Ba2SnMoP4O16 (C2/m)

Ba2SnMoP4O16 was derived from BaSnP2O8 (C2/m) by replacing 50% of the Sn by Mo in an ordered pattern.

Method
Structure relaxed by PBEsol in a DFT program. Also run on that structure: r2SCAN. Relaxed separately: the machine-learned potential MACE-MPA-0+D3(BJ).

Computing times, on virtual CPUs of a shared Intel Xeon (Granite Rapids) server
Method | k-points | One run
PBEsol | 4×3×4 | 2.6 min on 1 CPU
r2SCAN | 4×3×4 | 2.5 min on 4 CPUs
HSE06 | 2×2×2 | 8.9 min on 2 CPUs
MACE-MPA-0+D3(BJ) | n/a | under 1 s on 1 CPU
One run is the wall time to compute the 24-atom cell from scratch, at fixed geometry with those k-points, plus any analysis of its bands, orbitals and charges, which differs between methods.

The formation energy's elemental references include orthorhombic P. The spins were started parallel, and another order may lie lower.

Structure
data_Ba2SnMoP4O16
_symmetry_space_group_name_H-M 'C2/m'
_symmetry_Int_Tables_number 12
_cell_length_a 17.081
_cell_length_b 5.277
_cell_length_c 8.231
_cell_angle_alpha 90
_cell_angle_beta 114.25
_cell_angle_gamma 90
loop_
_atom_site_label
_atom_site_fract_x
_atom_site_fract_y
_atom_site_fract_z
O1 0.0969 0.2598 0.1196
O2 0.0942 0.2401 0.6157
O3 0.5298 0 0.2928
O4 0.028 0 0.7874
O5 0.3045 0 0.6133
O6 0.8061 0 0.1171
P1 0.6061 0 0.2376
P2 0.1042 0 0.734
Mo1 0 0.5 0.5
Sn1 0 0 0
Ba1 0.2523 0 0.2508

Ba has 6 O at 2.74 to 2.78 Å; Sn has 6 O at 1.99 to 2.06 Å; Mo has 6 O at 1.97 to 2.03 Å.

Properties
Method | Band gap (eV) | Formation energy (eV/atom) | Spin moment per atom (μB) | Volume per atom (Å³)
PBEsol | 0.00 | −2.436 | 0.08 | 14.09
MACE-MPA-0+D3(BJ) | n/a | n/a | n/a | 14.47
r2SCAN | 0.30 | n/a | 0.08 | n/a

It has no band gap in PBEsol.

Stability
At 0 K, MACE-MPA-0+D3(BJ) finds it unstable, with imaginary vibration at the zone centre (down to 30i cm⁻¹).